Relaxed structures: CaTe2O5

In CaTe2O5, every Ca atom was replaced by Mg or Cd. Each began in the structure of CaTe2O5, and the atoms and the lattice relaxed within its symmetry.

CaTe2O5 (C2/c), relaxed in MS1 (VASP):
{"group": "C2/c", "cell": {"a": 8.573, "b": 11.623, "c": 5.906, "beta": 112.19}, "sites": [["Ca", "4e", 0, 0.0874, 0.75], ["O", "4e", 0, 0.3819, 0.75], ["O", "8f", 0.1598, 0.0688, 0.1756], ["O", "8f", 0.1898, 0.2051, 0.6556], ["Te", "8f", 0.157, 0.3639, 0.5774]]}

CaTe2O5 (C2/c), relaxed in r2SCAN (GPAW):
{"group": "C2/c", "cell": {"a": 8.491, "b": 11.44, "c": 5.88, "beta": 112.79}, "sites": [["Ca", "4e", 0, 0.0879, 0.75], ["O", "4e", 0, 0.3797, 0.75], ["O", "8f", 0.1611, 0.0686, 0.1764], ["O", "8f", 0.191, 0.2055, 0.6571], ["Te", "8f", 0.1546, 0.364, 0.5771]]}

MgTe2O5 (C2/c), relaxed in MS1 (VASP):
{"group": "C2/c", "cell": {"a": 8.335, "b": 11.171, "c": 5.298, "beta": 110.4}, "sites": [["Mg", "4e", 0, 0.0856, 0.75], ["O", "4e", 0, 0.4082, 0.75], ["O", "8f", 0.1477, 0.0595, 0.1516], ["O", "8f", 0.1674, 0.2069, 0.6564], ["Te", "8f", 0.1669, 0.3732, 0.5688]]}

MgTe2O5 (C2/c), relaxed in r2SCAN (GPAW):
{"group": "C2/c", "cell": {"a": 8.275, "b": 11.092, "c": 5.301, "beta": 110.81}, "sites": [["Mg", "4e", 0, 0.0854, 0.75], ["O", "4e", 0, 0.4064, 0.75], ["O", "8f", 0.1486, 0.0614, 0.154], ["O", "8f", 0.1697, 0.2076, 0.6605], ["Te", "8f", 0.1649, 0.3721, 0.5716]]}

CdTe2O5 (C2/c), relaxed in MS1 (VASP):
{"group": "C2/c", "cell": {"a": 8.529, "b": 11.482, "c": 5.764, "beta": 111.26}, "sites": [["Cd", "4e", 0, 0.0897, 0.75], ["O", "4e", 0, 0.3898, 0.75], ["O", "8f", 0.1577, 0.066, 0.1714], ["O", "8f", 0.1859, 0.2057, 0.6552], ["Te", "8f", 0.1594, 0.3674, 0.5751]]}

CdTe2O5 (C2/c), relaxed in r2SCAN (GPAW):
{"group": "C2/c", "cell": {"a": 8.438, "b": 11.322, "c": 5.735, "beta": 111.93}, "sites": [["Cd", "4e", 0, 0.0892, 0.75], ["O", "4e", 0, 0.3884, 0.75], ["O", "8f", 0.1582, 0.0664, 0.1725], ["O", "8f", 0.1869, 0.2062, 0.6576], ["Te", "8f", 0.1571, 0.3672, 0.5751]]}
